Relaxed structures: CaYSe2

In CaYSe2, every Y atom was replaced by Sc, La or Lu. Each began in the structure of CaYSe2, and the atoms and the lattice relaxed within its symmetry.

CaYSe2 (R-3m), relaxed in BEEF-vdW (VASP):
{"group": "R-3m", "cell": {"a": 4.129, "c": 20.627}, "sites": [["Ca", "3a", 0, 0, 0], ["Se", "6c", 0, 0, 0.2484], ["Y", "3b", 0, 0, 0.5]]}

CaYSe2 (R-3m), relaxed in rVV10 (VASP):
{"group": "R-3m", "cell": {"a": 4.131, "c": 20.578}, "sites": [["Ca", "3a", 0, 0, 0], ["Se", "6c", 0, 0, 0.2491], ["Y", "3b", 0, 0, 0.5]]}

CaYSe2 (R-3m), relaxed in r2SCAN+SOC (our DFT code):
{"group": "R-3m", "cell": {"a": 4.098, "c": 20.402}, "sites": [["Ca", "3a", 0, 0, 0], ["Se", "6c", 0, 0, 0.2488], ["Y", "3b", 0, 0, 0.5]]}

CaScSe2 (R-3m), relaxed in rVV10 (VASP):
{"group": "R-3m", "cell": {"a": 4.02, "c": 20.089}, "sites": [["Ca", "3a", 0, 0, 0], ["Sc", "3b", 0, 0, 0.5], ["Se", "6c", 0, 0, 0.2444]]}

CaScSe2 (R-3m), relaxed in r2SCAN+SOC (our DFT code):
{"group": "R-3m", "cell": {"a": 3.982, "c": 19.916}, "sites": [["Ca", "3a", 0, 0, 0], ["Sc", "3b", 0, 0, 0.5], ["Se", "6c", 0, 0, 0.2441]]}

CaLaSe2 (R-3m), relaxed in PBEsol (our DFT code):
{"group": "R-3m", "cell": {"a": 4.177, "c": 20.78}, "sites": [["Ca", "3a", 0, 0, 0], ["La", "3b", 0, 0, 0.5], ["Se", "6c", 0, 0, 0.2539]]}

CaLaSe2 (R-3m), relaxed in rVV10 (VASP):
{"group": "R-3m", "cell": {"a": 4.262, "c": 21.239}, "sites": [["Ca", "3a", 0, 0, 0], ["La", "3b", 0, 0, 0.5], ["Se", "6c", 0, 0, 0.2544]]}

CaLaSe2 (R-3m), relaxed in r2SCAN+SOC (our DFT code):
{"group": "R-3m", "cell": {"a": 4.229, "c": 21.094}, "sites": [["Ca", "3a", 0, 0, 0], ["La", "3b", 0, 0, 0.5], ["Se", "6c", 0, 0, 0.254]]}

CaLuSe2 (R-3m), relaxed in PBEsol (our DFT code):
{"group": "R-3m", "cell": {"a": 3.994, "c": 19.926}, "sites": [["Ca", "3a", 0, 0, 0], ["Lu", "3b", 0, 0, 0.5], ["Se", "6c", 0, 0, 0.2465]]}

CaLuSe2 (R-3m), relaxed in BEEF-vdW (VASP):
{"group": "R-3m", "cell": {"a": 4.088, "c": 20.366}, "sites": [["Ca", "3a", 0, 0, 0], ["Lu", "3b", 0, 0, 0.5], ["Se", "6c", 0, 0, 0.2462]]}

CaLuSe2 (R-3m), relaxed in rVV10 (VASP):
{"group": "R-3m", "cell": {"a": 4.085, "c": 20.313}, "sites": [["Ca", "3a", 0, 0, 0], ["Lu", "3b", 0, 0, 0.5], ["Se", "6c", 0, 0, 0.2468]]}

CaLuSe2 (R-3m), relaxed in r2SCAN+SOC (our DFT code):
{"group": "R-3m", "cell": {"a": 4.039, "c": 20.113}, "sites": [["Ca", "3a", 0, 0, 0], ["Lu", "3b", 0, 0, 0.5], ["Se", "6c", 0, 0, 0.2461]]}

CaScSe2 (R-3m), held on the lattice of CaYSe2, relaxed in r2SCAN (our DFT code):
{"group": "R-3m", "cell": {"a": 4.098, "c": 20.411}, "sites": [["Ca", "3a", 0, 0, 0], ["Sc", "3b", 0, 0, 0.5], ["Se", "6c", 0, 0, 0.2436]]}

CaScSe2 (R-3m), held on the lattice of CaYSe2, relaxed in PBEsol (our DFT code):
{"group": "R-3m", "cell": {"a": 4.046, "c": 20.185}, "sites": [["Ca", "3a", 0, 0, 0], ["Sc", "3b", 0, 0, 0.5], ["Se", "6c", 0, 0, 0.2434]]}

CaScSe2 (R-3m), held on the lattice of CaYSe2, relaxed in rVV10 (VASP):
{"group": "R-3m", "cell": {"a": 4.131, "c": 20.578}, "sites": [["Ca", "3a", 0, 0, 0], ["Sc", "3b", 0, 0, 0.5], ["Se", "6c", 0, 0, 0.2439]]}

CaScSe2 (R-3m), held on the lattice of CaYSe2, relaxed in r2SCAN+SOC (our DFT code):
{"group": "R-3m", "cell": {"a": 4.098, "c": 20.402}, "sites": [["Ca", "3a", 0, 0, 0], ["Sc", "3b", 0, 0, 0.5], ["Se", "6c", 0, 0, 0.2436]]}
